Relaxed structures: Ba2TiSnO6

In Ba2TiSnO6, every Sn atom was replaced by Zr, Hf or Pb. Each began in the structure of Ba2TiSnO6, and the atoms and the lattice relaxed within its symmetry.

Ba2TiHfO6 (Fm-3m), relaxed in PBE (ABINIT):
{"group": "Fm-3m", "cell": {"a": 8.215}, "sites": [["Ba", "8c", 0.25, 0.25, 0.25], ["Hf", "4a", 0, 0, 0], ["O", "24e", 0, 0, 0.2561], ["Ti", "4b", 0, 0, 0.5]]}
